Monoclinic NbTaMo2Si2 from first principles

This crystal was derived from HfTaMo2Si2 (Cm; itself made from Ta2Si by substitution) by replacing Hf by Nb.

How was it computed?
We optimised the atoms and lattice with plane-wave r2SCAN in our DFT code, keeping the symmetry. For comparison we relaxed it with PBEsol (our DFT code).

Computing times, on virtual CPUs of a shared Intel Xeon server
Method | k-points | One run
r2SCAN (our DFT code) | 10×10×9 | 2 min on 2 CPUs
PBEsol (our DFT code) | 10×10×9 | 2.9 min on 1 CPU
MS-B86bl (VASP) | 10×10×9 | not given
r2SCAN+rVV10 (our DFT code) | 10×10×9 | 2.5 min on 1 CPU
HSE06 (our DFT code) | 8×8×7 | 2.8 min on 4 CPUs
HISS (our DFT code) | 8×8×7 | 3.2 min on 4 CPUs
One run is the wall time to compute the 6-atom cell from scratch, at fixed geometry with those k-points, plus any analysis of its bands, orbitals and charges, which differs between methods.

The plasma energy is the unscreened one, from the bands' slopes on the Fermi surface, which was sampled on a fine grid of its own, and not on the k-mesh. It is not the plasmon's energy, which is shifted by transitions between bands. Among metals that have been measured, Drude fits to optical data mostly come within 10% of such values for simple and noble metals. They are up to about 40% lower for transition metals and their compounds, and lower still for strongly correlated ones. The mean over directions is a root mean square. Spin-orbit coupling can matter with Ta: in tests on metals with 5d elements, it lowered the plasma energy by 5% typically and 17% at most. The resistivity is only the part that phonons cause in a perfect, ordered crystal, by the Boltzmann equation with harmonic phonons and no thermal expansion. In tests, half of 74 compounds measured 1.1 to 2 times r2SCAN's value, or 1.2 to 2.1 times PBEsol's, in part from their defects. A quarter measured more, carbides often several times as much, and a few about a third less than was computed. Spin-orbit coupling is left out, and can matter with Ta: in tests with Ta, W, Re, Ir and Pt, leaving it out put the resistivity 4 to 36% low. With a mean free path under about 3 nm a real metal's resistivity begins to saturate. That is left out, and may be why PBEsol puts titanium's and vanadium's about 25% high. Vanadium's is 60% high in r2SCAN, which makes its coupling too strong. The mean over directions is the inverse of the mean conductivity, and is near a polycrystal's value.

Where are the atoms?
{"space_group": "Cm (No. 8)", "abc_angstrom": [8.538, 5.026, 6.039], "angles": [90, 134.91, 90], "sites": [["Si", "4b", 0.4995, 0.2502, 0.9929], ["Mo", "2a", 0.6721, 0, 0.838], ["Mo", "2a", 0.8276, 0, 0.492], ["Nb", "2a", 0.1538, 0, 0.4941], ["Ta", "2a", 0.3475, 0, 0.1902]]}

What does the calculation predict?
Method | Formation energy (eV/atom) | Volume per atom (Å³) | Resistivity from phonons at 300 K (mean over directions), in μΩ cm | Drude plasma energy (mean over directions), in eV
r2SCAN | −0.473 | 15.29 | 55.9 | 3.80
PBEsol | −0.491 | 15.07 | 47.2 | 4.06

It has no band gap in r2SCAN. It has none in HSE06 or HISS either.

What is known of its stability?
At 0 K, r2SCAN finds no imaginary vibration in a supercell of 48 atoms.